Zr4NbC2N3 (R3m)

The starting structure is that of ZrN (Fm-3m), with 2/5 of the N replaced by C and 1/5 of the Zr replaced by Nb in one ordered arrangement.

Method
Structure relaxed by r2SCAN in our DFT code. Relaxed separately: the machine-learned potential PET-OMAD-S, the hybrid HSE06 (our DFT code) and the hybrid HISS (our DFT code).

Computing times, on virtual CPUs of a shared AMD EPYC server
Method | k-points | One run
r2SCAN (our DFT code) | 12×12×12 | 2 min on 2 CPUs
r2SCAN (VASP) | 12×12×12 | not given
MVS (VASP) | 12×12×12 | not given
r2SCAN+SOC (our DFT code) | 12×12×12 | 2.1 min on 4 CPUs
HSE06 (our DFT code) | 11×11×11 | 54 s on 16 CPUs
HISS (our DFT code) | 11×11×11 | 62 s on 16 CPUs
PET-OMAD-S | n/a | under 1 s on 1 CPU
PBEsol+DMFT (w2dynamics) | 12×12×12 | not given
One run is the wall time to compute the 10-atom cell from scratch, at fixed geometry with those k-points, plus any analysis of its bands, orbitals and charges, which differs between methods. DMFT's k-points and times are for primitive cells, which can have fewer atoms, and one run covers its bands and all the iterations of its loop.

The formation energy's elemental references include diamond-cubic C. HSE06 tends to make a metal's bands too wide and its moments too large, so a GGA is often nearer to measurement. HISS tends to make a metal's bands too wide and its moments too large, so a GGA is often nearer to measurement. HISS is a doubly range-separated hybrid on PBE, with exact exchange only at middle range. The density of states is a broadened average over interpolated bands, and can be 20% or more from the value at the Fermi level itself.

Structure
The crystal is trigonal (R3m). Its primitive cell in extended XYZ format, in Å:
10
Lattice="-3.2642 0 0 1.6321 -2.8269 0 1.6321 0.9423 13.2084" pbc="T T T"
C 0 -1.885 13.105
C -1.632 -0.942 2.704
N 0 -1.885 5.4
N 0 0 7.974
N 1.632 -0.942 10.443
Zr 0 -1.885 1.306
Zr 0 0 3.976
Zr 1.632 -0.942 6.733
Zr 0 0 11.826
Nb 0 -1.885 9.18

Stability
At 0 K, PBEsol in our DFT code finds no imaginary vibration at the zone centre, though PET-OMAD-S finds it unstable, with imaginary vibration in a supercell of 40 atoms (down to 170i cm⁻¹).

Properties
Method | Formation energy (eV/atom) | Bulk modulus (GPa) | Density of states within 0.4 eV of E_F (states/eV per atom)
r2SCAN | −1.454 | n/a | 0.26
PET-OMAD-S | −1.428 | 240 | n/a
HSE06 | −1.384 | n/a | 0.20
HISS | n/a | n/a | 0.19